Relaxed structures: MgZn2O3

Biaxial strain was applied to MgZn2O3 in the (010) plane. Positive strain is tensile. Indices refer to the conventional cell of the ordered crystal (Cmc21). On the hexagonal axes of the simpler crystal in which Mg and Zn aren't told apart, (010) is of the type {10-10}. The atoms and the rest of the lattice relaxed, so that the only stress is the imposed one.

MgZn2O3 (Cmc21), relaxed in PBE (VASP):
{"group": "Cmc2_1", "cell": {"a": 3.3, "b": 17.045, "c": 5.258}, "sites": [["Mg", "4a", 0, 0.4432, 0.0005], ["O", "4a", 0, 0.11, 0.3837], ["O", "4a", 0, 0.2219, 0.8797], ["O", "4a", 0, 0.446, 0.3802], ["Zn", "4a", 0, 0.1104, 0.0008], ["Zn", "4a", 0, 0.222, 0.496]]}

MgZn2O3 (Cmc21), -2% biaxial strain in the (010) plane, relaxed in PBE (VASP):
{"group": "P2_1", "cell": {"a": 3.233, "b": 5.153, "c": 8.85, "beta": 100.52}, "sites": [["Mg", "2a", 0.4438, 0.998, 0.8875], ["O", "2a", 0.1114, 0.3864, 0.2228], ["O", "2a", 0.2206, 0.8826, 0.441], ["O", "2a", 0.4474, 0.3827, 0.8948], ["Zn", "2a", 0.1112, 0.9978, 0.2223], ["Zn", "2a", 0.2211, 0.4933, 0.4424]]}

MgZn2O3 (Cmc21), -1% biaxial strain in the (010) plane, relaxed in PBE (VASP):
{"group": "P2_1", "cell": {"a": 3.266, "b": 5.205, "c": 8.764, "beta": 100.74}, "sites": [["Mg", "2a", 0.4435, 0.9993, 0.8869], ["O", "2a", 0.1107, 0.385, 0.2215], ["O", "2a", 0.2212, 0.8812, 0.4423], ["O", "2a", 0.4468, 0.3814, 0.8934], ["Zn", "2a", 0.1106, 0.9994, 0.2215], ["Zn", "2a", 0.2216, 0.4948, 0.4432]]}

MgZn2O3 (Cmc21), +1% biaxial strain in the (010) plane, relaxed in PBE (VASP):
{"group": "P2_1", "cell": {"a": 3.332, "b": 5.311, "c": 8.599, "beta": 101.17}, "sites": [["Mg", "2a", 0.443, 0.9985, 0.8859], ["O", "2a", 0.1092, 0.6175, 0.2186], ["O", "2a", 0.2226, 0.1216, 0.4453], ["O", "2a", 0.4454, 0.6209, 0.8904], ["Zn", "2a", 0.1098, 0.9978, 0.2201], ["Zn", "2a", 0.2225, 0.5029, 0.4449]]}

MgZn2O3 (Cmc21), +2% biaxial strain in the (010) plane, relaxed in PBE (VASP):
{"group": "P2_1", "cell": {"a": 3.365, "b": 5.363, "c": 8.518, "beta": 101.39}, "sites": [["Mg", "2a", 0.4428, 0.9977, 0.8853], ["O", "2a", 0.1086, 0.6186, 0.2173], ["O", "2a", 0.2234, 0.1226, 0.4468], ["O", "2a", 0.4445, 0.6219, 0.889], ["Zn", "2a", 0.1096, 0.9967, 0.2194], ["Zn", "2a", 0.2228, 0.5015, 0.4457]]}

MgZn2O3 (Cmc21), +2% biaxial strain in the (010) plane, other dimensions held, relaxed in PBE (VASP):
{"group": "P2_1", "cell": {"a": 3.365, "b": 5.363, "c": 8.687, "beta": 101.17}, "sites": [["Mg", "2a", 0.4431, 0.9986, 0.886], ["O", "2a", 0.1093, 0.6176, 0.2189], ["O", "2a", 0.2227, 0.1216, 0.4454], ["O", "2a", 0.4453, 0.6206, 0.8903], ["Zn", "2a", 0.1101, 0.9979, 0.2205], ["Zn", "2a", 0.2224, 0.5028, 0.4448]]}
